Relaxed structures: YScSb2

The outermost plane of Sb on both faces of a (001) film of YScSb2 was replaced by P, As or Bi. The film has 8 atoms in its cell. They relaxed, at the in-plane lattice that an earlier step gave it.

A (001) film of YScSb2, about 8 Å thick ({110} on the underlying cubic axes), relaxed in PBEsol (GPAW):
8
Lattice="4.2134 0 0 0 5.9842 0 0 0 19.2849" pbc="T T F"
Sb 0 2.992 6.363
Y 0 0 6.798
Sc 2.107 2.992 8.388
Sb 2.107 0 8.818
Sb 0 2.992 10.467
Sc 0 0 10.897
Y 2.107 2.992 12.486
Sb 2.107 0 12.922

A (001) film of YScSb2, about 8 Å thick ({110} on the underlying cubic axes), relaxed in r2SCAN (our DFT code):
8
Lattice="4.2134 0 0 0 5.9842 0 0 0 19.2849" pbc="T T F"
Sb 0 2.992 6.283
Y 0 0 6.729
Sc 2.107 2.992 8.357
Sb 2.107 0 8.782
Sb 0 2.992 10.503
Sc 0 0 10.928
Y 2.107 2.992 12.556
Sb 2.107 0 13.002

A (001) film of YScSb2, about 8 Å thick ({110} on the underlying cubic axes), relaxed in rMS-RPBEl (VASP):
8
Lattice="4.2134 0 0 0 5.9842 0 0 0 19.2849" pbc="T T F"
Sb 0 2.992 6.222
Y 0 0 6.735
Sc 2.107 2.992 8.339
Sb 2.107 0 8.808
Sb 0 2.992 10.477
Sc 0 0 10.946
Y 2.107 2.992 12.55
Sb 2.107 0 13.062

A (001) film of YScSb2, about 8 Å thick ({110} on the underlying cubic axes), with P for the outermost Sb, relaxed in PBEsol (GPAW):
8
Lattice="4.2134 0 0 0 5.9842 0 0 0 19.5714" pbc="T T F"
P 0 2.992 6.898
Y 0 0 7.037
Sc 2.107 2.992 8.4
Sb 2.107 0 9.005
Sb 0 2.992 10.566
Sc 0 0 11.171
Y 2.107 2.992 12.534
P 2.107 0 12.674

A (001) film of YScSb2, about 8 Å thick ({110} on the underlying cubic axes), with P for the outermost Sb, relaxed in r2SCAN (our DFT code):
8
Lattice="4.2134 0 0 0 5.9842 0 0 0 19.5714" pbc="T T F"
P 0 2.992 6.815
Y 0 0 6.954
Sc 2.107 2.992 8.364
Sb 2.107 0 8.949
Sb 0 2.992 10.622
Sc 0 0 11.207
Y 2.107 2.992 12.618
P 2.107 0 12.756

A (001) film of YScSb2, about 8 Å thick ({110} on the underlying cubic axes), with P for the outermost Sb, relaxed in rMS-RPBEl (VASP):
8
Lattice="4.2134 0 0 0 5.9842 0 0 0 19.5714" pbc="T T F"
P 0 2.992 6.769
Y 0 0 6.97
Sc 2.107 2.992 8.344
Sb 2.107 0 8.986
Sb 0 2.992 10.585
Sc 0 0 11.227
Y 2.107 2.992 12.601
P 2.107 0 12.803

A (001) film of YScSb2, about 8 Å thick ({110} on the underlying cubic axes), with As for the outermost Sb, relaxed in PBEsol (GPAW):
8
Lattice="4.2134 0 0 0 5.9842 0 0 0 19.5714" pbc="T T F"
As 0 2.992 6.789
Y 0 0 7.004
Sc 2.107 2.992 8.443
Sb 2.107 0 8.988
Sb 0 2.992 10.584
Sc 0 0 11.128
Y 2.107 2.992 12.568
As 2.107 0 12.782

A (001) film of YScSb2, about 8 Å thick ({110} on the underlying cubic axes), with As for the outermost Sb, relaxed in r2SCAN (our DFT code):
8
Lattice="4.2134 0 0 0 5.9842 0 0 0 19.5714" pbc="T T F"
As 0 2.992 6.715
Y 0 0 6.925
Sc 2.107 2.992 8.41
Sb 2.107 0 8.937
Sb 0 2.992 10.634
Sc 0 0 11.162
Y 2.107 2.992 12.646
As 2.107 0 12.857

A (001) film of YScSb2, about 8 Å thick ({110} on the underlying cubic axes), with As for the outermost Sb, relaxed in rMS-RPBEl (VASP):
8
Lattice="4.2134 0 0 0 5.9842 0 0 0 19.5714" pbc="T T F"
As 0 2.992 6.662
Y 0 0 6.934
Sc 2.107 2.992 8.389
Sb 2.107 0 8.97
Sb 0 2.992 10.601
Sc 0 0 11.182
Y 2.107 2.992 12.637
As 2.107 0 12.91

A (001) film of YScSb2, about 8 Å thick ({110} on the underlying cubic axes), with Bi for the outermost Sb, relaxed in PBEsol (GPAW):
8
Lattice="4.2134 0 0 0 5.9842 0 0 0 19.5714" pbc="T T F"
Bi 0 2.992 6.325
Y 0 0 6.951
Sc 2.107 2.992 8.555
Sb 2.107 0 8.982
Sb 0 2.992 10.589
Sc 0 0 11.016
Y 2.107 2.992 12.62
Bi 2.107 0 13.246

A (001) film of YScSb2, about 8 Å thick ({110} on the underlying cubic axes), with Bi for the outermost Sb, relaxed in r2SCAN (our DFT code):
8
Lattice="4.2134 0 0 0 5.9842 0 0 0 19.5714" pbc="T T F"
Bi 0 2.992 6.268
Y 0 0 6.879
Sc 2.107 2.992 8.525
Sb 2.107 0 8.943
Sb 0 2.992 10.628
Sc 0 0 11.046
Y 2.107 2.992 12.692
Bi 2.107 0 13.303

A (001) film of YScSb2, about 8 Å thick ({110} on the underlying cubic axes), with Bi for the outermost Sb, relaxed in rMS-RPBEl (VASP):
8
Lattice="4.2134 0 0 0 5.9842 0 0 0 19.5714" pbc="T T F"
Bi 0 2.992 6.188
Y 0 0 6.888
Sc 2.107 2.992 8.515
Sb 2.107 0 8.971
Sb 0 2.992 10.6
Sc 0 0 11.057
Y 2.107 2.992 12.684
Bi 2.107 0 13.383
